Relaxed structures: Hf2Nb2CN3

In Hf2Nb2CN3, one Hf atom in 8 (next to 6 N) was replaced by Ti, Zr or Mo. All runs used one cell of 32 atoms, in which the atoms and the lattice relaxed.

Hf2Nb2CN3 (P4/mmm), relaxed in r2SCAN+SOC:
{"group": "P4/mmm", "cell": {"a": 4.477, "c": 4.514}, "sites": [["C", "1b", 0, 0, 0.5], ["Hf", "1a", 0, 0, 0], ["Hf", "1c", 0.5, 0.5, 0], ["N", "1d", 0.5, 0.5, 0.5], ["N", "2f", 0, 0.5, 0], ["Nb", "2e", 0, 0.5, 0.5]]}

Hf2Nb2CN3 (P4/mmm), relaxed in HSE06:
{"group": "P4/mmm", "cell": {"a": 4.46, "c": 4.5}, "sites": [["C", "1b", 0, 0, 0.5], ["Hf", "1a", 0, 0, 0], ["Hf", "1c", 0.5, 0.5, 0], ["N", "1d", 0.5, 0.5, 0.5], ["N", "2f", 0, 0.5, 0], ["Nb", "2e", 0, 0.5, 0.5]]}

Hf2Nb2CN3 (P4/mmm), relaxed in HSE03:
{"group": "P4/mmm", "cell": {"a": 4.463, "c": 4.501}, "sites": [["C", "1b", 0, 0, 0.5], ["Hf", "1a", 0, 0, 0], ["Hf", "1c", 0.5, 0.5, 0], ["N", "1d", 0.5, 0.5, 0.5], ["N", "2f", 0, 0.5, 0], ["Nb", "2e", 0, 0.5, 0.5]]}

Ti substituting for Hf (next to 6 N) in Hf2Nb2CN3 (P4/mmm), 1 in 8, relaxed in r2SCAN:
{"group": "I4/mmm", "cell": {"a": 8.926, "c": 9.0}, "sites": [["C", "8f", 0.25, 0.25, 0.25], ["Hf", "2a", 0, 0, 0], ["Hf", "4c", 0, 0.5, 0], ["Hf", "8h", 0.2471, 0.2471, 0.5], ["N", "4d", 0, 0.5, 0.25], ["N", "4e", 0, 0, 0.2538], ["N", "8i", 0, 0.2497, 0], ["N", "8j", 0, 0.2478, 0.5], ["Nb", "16n", 0, 0.247, 0.2508], ["Ti", "2b", 0, 0, 0.5]]}

Ti substituting for Hf (next to 6 N) in Hf2Nb2CN3 (P4/mmm), 1 in 8, relaxed in PBEsol:
{"group": "I4/mmm", "cell": {"a": 8.872, "c": 8.932}, "sites": [["C", "8f", 0.25, 0.25, 0.25], ["Hf", "2a", 0, 0, 0], ["Hf", "4c", 0, 0.5, 0], ["Hf", "8h", 0.2477, 0.2477, 0.5], ["N", "4d", 0, 0.5, 0.25], ["N", "4e", 0, 0, 0.2544], ["N", "8i", 0, 0.2497, 0], ["N", "8j", 0, 0.2466, 0.5], ["Nb", "16n", 0, 0.2475, 0.251], ["Ti", "2b", 0, 0, 0.5]]}

Ti substituting for Hf (next to 6 N) in Hf2Nb2CN3 (P4/mmm), 1 in 8, relaxed in r2SCAN+SOC:
{"group": "I4/mmm", "cell": {"a": 8.925, "c": 8.997}, "sites": [["C", "8f", 0.25, 0.25, 0.25], ["Hf", "2a", 0, 0, 0], ["Hf", "4c", 0, 0.5, 0], ["Hf", "8h", 0.2472, 0.2472, 0.5], ["N", "4d", 0, 0.5, 0.25], ["N", "4e", 0, 0, 0.2538], ["N", "8i", 0, 0.2497, 0], ["N", "8j", 0, 0.2478, 0.5], ["Nb", "16n", 0, 0.2471, 0.2509], ["Ti", "2b", 0, 0, 0.5]]}

Ti substituting for Hf (next to 6 N) in Hf2Nb2CN3 (P4/mmm), 1 in 8, relaxed in HSE06:
{"group": "I4/mmm", "cell": {"a": 8.887, "c": 8.966}, "sites": [["C", "8f", 0.25, 0.25, 0.25], ["Hf", "2a", 0, 0, 0], ["Hf", "4c", 0, 0.5, 0], ["Hf", "8h", 0.2465, 0.2465, 0.5], ["N", "4d", 0, 0.5, 0.25], ["N", "4e", 0, 0, 0.2548], ["N", "8i", 0, 0.2496, 0], ["N", "8j", 0, 0.2477, 0.5], ["Nb", "16n", 0, 0.2469, 0.2505], ["Ti", "2b", 0, 0, 0.5]]}

Ti substituting for Hf (next to 6 N) in Hf2Nb2CN3 (P4/mmm), 1 in 8, relaxed in HSE03:
{"group": "I4/mmm", "cell": {"a": 8.892, "c": 8.97}, "sites": [["C", "8f", 0.25, 0.25, 0.25], ["Hf", "2a", 0, 0, 0], ["Hf", "4c", 0, 0.5, 0], ["Hf", "8h", 0.2468, 0.2468, 0.5], ["N", "4d", 0, 0.5, 0.25], ["N", "4e", 0, 0, 0.2547], ["N", "8i", 0, 0.2496, 0], ["N", "8j", 0, 0.2474, 0.5], ["Nb", "16n", 0, 0.247, 0.2507], ["Ti", "2b", 0, 0, 0.5]]}

Zr substituting for Hf (next to 6 N) in Hf2Nb2CN3 (P4/mmm), 1 in 8, relaxed in r2SCAN:
{"group": "I4/mmm", "cell": {"a": 8.964, "c": 9.037}, "sites": [["C", "8f", 0.25, 0.25, 0.25], ["Hf", "2a", 0, 0, 0], ["Hf", "4c", 0, 0.5, 0], ["Hf", "8h", 0.2493, 0.2493, 0.5], ["N", "4d", 0, 0.5, 0.25], ["N", "4e", 0, 0, 0.2469], ["N", "8i", 0, 0.2497, 0], ["N", "8j", 0, 0.2534, 0.5], ["Nb", "16n", 0, 0.2493, 0.2502], ["Zr", "2b", 0, 0, 0.5]]}

Zr substituting for Hf (next to 6 N) in Hf2Nb2CN3 (P4/mmm), 1 in 8, relaxed in PBEsol:
{"group": "I4/mmm", "cell": {"a": 8.91, "c": 8.968}, "sites": [["C", "8f", 0.25, 0.25, 0.25], ["Hf", "2a", 0, 0, 0], ["Hf", "4c", 0, 0.5, 0], ["Hf", "8h", 0.2494, 0.2494, 0.5], ["N", "4d", 0, 0.5, 0.25], ["N", "4e", 0, 0, 0.2476], ["N", "8i", 0, 0.2497, 0], ["N", "8j", 0, 0.2527, 0.5], ["Nb", "16n", 0, 0.2496, 0.2501], ["Zr", "2b", 0, 0, 0.5]]}

Zr substituting for Hf (next to 6 N) in Hf2Nb2CN3 (P4/mmm), 1 in 8, relaxed in r2SCAN+SOC:
{"group": "I4/mmm", "cell": {"a": 8.962, "c": 9.035}, "sites": [["C", "8f", 0.25, 0.25, 0.25], ["Hf", "2a", 0, 0, 0], ["Hf", "4c", 0, 0.5, 0], ["Hf", "8h", 0.2493, 0.2493, 0.5], ["N", "4d", 0, 0.5, 0.25], ["N", "4e", 0, 0, 0.2468], ["N", "8i", 0, 0.2497, 0], ["N", "8j", 0, 0.2534, 0.5], ["Nb", "16n", 0, 0.2493, 0.2502], ["Zr", "2b", 0, 0, 0.5]]}

Zr substituting for Hf (next to 6 N) in Hf2Nb2CN3 (P4/mmm), 1 in 8, relaxed in HSE06:
{"group": "I4/mmm", "cell": {"a": 8.924, "c": 9.005}, "sites": [["C", "8f", 0.25, 0.25, 0.25], ["Hf", "2a", 0, 0, 0], ["Hf", "4c", 0, 0.5, 0], ["Hf", "8h", 0.2494, 0.2494, 0.5], ["N", "4d", 0, 0.5, 0.25], ["N", "4e", 0, 0, 0.2476], ["N", "8i", 0, 0.2497, 0], ["N", "8j", 0, 0.2527, 0.5], ["Nb", "16n", 0, 0.2491, 0.2504], ["Zr", "2b", 0, 0, 0.5]]}

Zr substituting for Hf (next to 6 N) in Hf2Nb2CN3 (P4/mmm), 1 in 8, relaxed in HSE03:
{"group": "I4/mmm", "cell": {"a": 8.93, "c": 9.007}, "sites": [["C", "8f", 0.25, 0.25, 0.25], ["Hf", "2a", 0, 0, 0], ["Hf", "4c", 0, 0.5, 0], ["Hf", "8h", 0.2494, 0.2494, 0.5], ["N", "4d", 0, 0.5, 0.25], ["N", "4e", 0, 0, 0.2476], ["N", "8i", 0, 0.2497, 0], ["N", "8j", 0, 0.2526, 0.5], ["Nb", "16n", 0, 0.2492, 0.2504], ["Zr", "2b", 0, 0, 0.5]]}

Mo substituting for Hf (next to 6 N) in Hf2Nb2CN3 (P4/mmm), 1 in 8, relaxed in r2SCAN:
{"group": "I4mm", "cell": {"a": 8.913, "c": 9.06}, "sites": [["C", "8c", 0.2495, 0.2495, 0.4972], ["Hf", "2a", 0, 0, 0.7713], ["Hf", "4b", 0, 0.5, 0.2504], ["Hf", "8c", 0.2461, 0.2461, 0.2471], ["Mo", "2a", 0, 0, 0.2759], ["N", "2a", 0, 0, 0.0341], ["N", "2a", 0, 0, 0.528], ["N", "4b", 0, 0.5, 0.4964], ["N", "8d", 0, 0.2507, 0.7426], ["N", "8d", 0, 0.2521, 0.2466], ["Nb", "8d", 0, 0.2408, 0.496], ["Nb", "8d", 0, 0.2425, 0.9908]]}

Mo substituting for Hf (next to 6 N) in Hf2Nb2CN3 (P4/mmm), 1 in 8, relaxed in PBEsol:
{"group": "I4mm", "cell": {"a": 8.858, "c": 8.982}, "sites": [["C", "8c", 0.2495, 0.2495, 0.4971], ["Hf", "2a", 0, 0, 0.7684], ["Hf", "4b", 0, 0.5, 0.2505], ["Hf", "8c", 0.2468, 0.2468, 0.247], ["Mo", "2a", 0, 0, 0.2752], ["N", "2a", 0, 0, 0.0278], ["N", "2a", 0, 0, 0.5224], ["N", "4b", 0, 0.5, 0.498], ["N", "8d", 0, 0.2494, 0.2465], ["N", "8d", 0, 0.2498, 0.7436], ["Nb", "8d", 0, 0.2432, 0.4961], ["Nb", "8d", 0, 0.2457, 0.993]]}

Mo substituting for Hf (next to 6 N) in Hf2Nb2CN3 (P4/mmm), 1 in 8, relaxed in r2SCAN+SOC:
{"group": "I4mm", "cell": {"a": 8.912, "c": 9.059}, "sites": [["C", "8c", 0.2496, 0.2496, 0.4972], ["Hf", "2a", 0, 0, 0.7712], ["Hf", "4b", 0, 0.5, 0.2503], ["Hf", "8c", 0.2461, 0.2461, 0.2471], ["Mo", "2a", 0, 0, 0.2759], ["N", "2a", 0, 0, 0.0349], ["N", "2a", 0, 0, 0.5285], ["N", "4b", 0, 0.5, 0.4963], ["N", "8d", 0, 0.2509, 0.7426], ["N", "8d", 0, 0.2523, 0.2466], ["Nb", "8d", 0, 0.2408, 0.496], ["Nb", "8d", 0, 0.2423, 0.9907]]}

Mo substituting for Hf (next to 6 N) in Hf2Nb2CN3 (P4/mmm), 1 in 8, relaxed in HSE06:
{"group": "I4mm", "cell": {"a": 8.88, "c": 9.017}, "sites": [["C", "8c", 0.2494, 0.2494, 0.4969], ["Hf", "2a", 0, 0, 0.7712], ["Hf", "4b", 0, 0.5, 0.2504], ["Hf", "8c", 0.2458, 0.2458, 0.2469], ["Mo", "2a", 0, 0, 0.2762], ["N", "2a", 0, 0, 0.0298], ["N", "2a", 0, 0, 0.5248], ["N", "4b", 0, 0.5, 0.4968], ["N", "8d", 0, 0.2502, 0.7427], ["N", "8d", 0, 0.2517, 0.2475], ["Nb", "8d", 0, 0.2406, 0.4967], ["Nb", "8d", 0, 0.2433, 0.9913]]}

Mo substituting for Hf (next to 6 N) in Hf2Nb2CN3 (P4/mmm), 1 in 8, relaxed in HSE03:
{"group": "I4mm", "cell": {"a": 8.883, "c": 9.021}, "sites": [["C", "8c", 0.2494, 0.2494, 0.4969], ["Hf", "2a", 0, 0, 0.7705], ["Hf", "4b", 0, 0.5, 0.2505], ["Hf", "8c", 0.2459, 0.2459, 0.2469], ["Mo", "2a", 0, 0, 0.2761], ["N", "2a", 0, 0, 0.0291], ["N", "2a", 0, 0, 0.5244], ["N", "4b", 0, 0.5, 0.4971], ["N", "8d", 0, 0.2501, 0.7429], ["N", "8d", 0, 0.2513, 0.2474], ["Nb", "8d", 0, 0.2411, 0.4965], ["Nb", "8d", 0, 0.2438, 0.9916]]}
